Relaxed structures: YRuBi

One point defect at a time was put into YRuBi: Y vacancy; Bi-on-Ru antisite; Bi vacancy. The perfect cell has 24 atoms. Its lattice was held, and the atoms relaxed.

A neutral Y vacancy in YRuBi (F-43m), 24-atom cell, relaxed in PBE (VASP):
{"group": "F-43m", "cell": {"a": 13.334}, "sites": [["Bi", "4a", 0, 0, 0], ["Bi", "4b", 0, 0, 0.5], ["Bi", "24g", 0.0002, 0.25, 0.75], ["Ru", "16e", 0.1247, 0.1247, 0.1247], ["Ru", "16e", 0.1284, 0.1284, 0.6284], ["Y", "4c", 0.25, 0.25, 0.25], ["Y", "24f", 0, 0, 0.2543]]}

A neutral Bi-on-Ru antisite in YRuBi (F-43m), 24-atom cell, relaxed in PBE (VASP):
{"group": "F-43m", "cell": {"a": 13.334}, "sites": [["Bi", "4d", 0.25, 0.25, 0.75], ["Bi", "16e", 0.1076, 0.1076, 0.6076], ["Bi", "16e", 0.1233, 0.1233, 0.1233], ["Ru", "4c", 0.25, 0.25, 0.25], ["Ru", "24f", 0, 0, 0.2515], ["Y", "16e", 0.1187, 0.1187, 0.8813], ["Y", "16e", 0.1317, 0.1317, 0.3683]]}

A neutral Bi vacancy in YRuBi (F-43m), 24-atom cell, relaxed in PBE (VASP):
{"group": "F-43m", "cell": {"a": 13.334}, "sites": [["Bi", "4b", 0, 0, 0.5], ["Bi", "24g", 0.0047, 0.25, 0.75], ["Ru", "16e", 0.1233, 0.1233, 0.6233], ["Ru", "16e", 0.1328, 0.1328, 0.1328], ["Y", "4c", 0.25, 0.25, 0.25], ["Y", "4d", 0.25, 0.25, 0.75], ["Y", "24f", 0, 0, 0.229]]}
